Relaxed structures: TaAsBr

Sheets with different numbers of (0001) layers were taken from layered TaAsBr, stacked as in the bulk. Indices refer to the conventional cell of the ordered crystal (R3m). Each sheet stands free in vacuum, and its atoms and in-plane lattice relaxed.

A sheet of TaAsBr (R3m), 1 layer, relaxed in PBE+D3(BJ):
3
Lattice="3.4538 0 0 -1.7269 2.9911 0 0 0 16.435" pbc="T T F"
As 1.727 0.997 6.494
Ta 0 0 8.08
Br 1.727 0.997 9.952

A sheet of TaAsBr (R3m), 2 layers, relaxed in PBE+D3(BJ):
6
Lattice="3.4488 0 0 -1.7244 2.9868 0 0 0 22.7336" pbc="T T F"
As 1.724 0.996 6.491
Ta 0 0 8.075
Br 1.724 0.996 9.929
As 0 0 12.803
Ta 0 1.991 14.394
Br 0 0 16.256

A sheet of TaAsBr (R3m), 4 layers, relaxed in PBE+D3(BJ):
12
Lattice="3.4456 0 0 -1.7228 2.984 0 0 0 35.3307" pbc="T T F"
As 1.723 0.995 6.485
Ta 0 0 8.071
Br 1.723 0.995 9.925
As 0 0 12.795
Ta 0 1.989 14.383
Br 0 0 16.228
As 0 1.989 19.099
Ta 1.723 0.995 20.688
Br 0 1.989 22.532
As 1.723 0.995 25.409
Ta 0 0 27.002
Br 1.723 0.995 28.864
